Crystal record: TiCuPd (P6/mmm)

TiCuPd was built from NbAu2 (P6/mmm) by replacing Nb by Ti, then making a 2 + 2 superlattice of Au and Cu (0001) planes, then replacing Au by Pd.

Method
r2SCAN: meta-GGA DFT (VASP), gave the structure
PBEsol: plane-wave DFT (VASP), relaxed for itself
PET-OMAD-S: machine-learned potential, relaxed for itself

Computing times, on virtual CPUs of a shared Intel Xeon server
Method | k-points | One run
r2SCAN (VASP) | 8×8×3 | not given
r2SCAN (GPAW) | 8×8×3 | 9.7 min on 8 CPUs
PBEsol (VASP) | 8×8×3 | not given
TM (VASP) | 8×8×3 | not given
PET-OMAD-S | n/a | under 1 s on 1 CPU
One run is the wall time to compute the 12-atom cell from scratch, at fixed geometry with those k-points, plus any analysis of its bands, orbitals and charges, which differs between methods.

A machine-learned potential finds that this structure, once disturbed, distorts and gains at least 119 meV per atom. The density of states is a broadened average over interpolated bands, and can be 20% or more from the value at the Fermi level itself.

Structure
The crystal is hexagonal (P6/mmm). Its primitive cell in POSCAR format:
TiCuPd
1.0
4.3718 0 0
-2.1859 3.7861 0
0 0 10.4622
Ti Cu Pd
4 4 4
Direct
0 0 0.0129
0 0 0.25
0 0 0.4871
0 0 0.75
0.3333 0.6667 0.1313
0.3333 0.6667 0.3687
0.6667 0.3333 0.1313
0.6667 0.3333 0.3687
0.3333 0.6667 0.618
0.3333 0.6667 0.882
0.6667 0.3333 0.618
0.6667 0.3333 0.882

Stability
At 0 K, PET-OMAD-S finds a vibration that is very soft or unstable.

Properties
Formation energy (eV/atom): r2SCAN gives −0.205, PBEsol gives −0.219, PET-OMAD-S gives −0.262
Volume per atom (Å³): r2SCAN gives 14.43, PBEsol gives 14.11, PET-OMAD-S gives 14.06
Bulk modulus (GPa): PET-OMAD-S gives 155
Density of states within 0.4 eV of E_F (states/eV per atom): r2SCAN gives 0.96, PBEsol gives 1.03

It has no band gap in r2SCAN.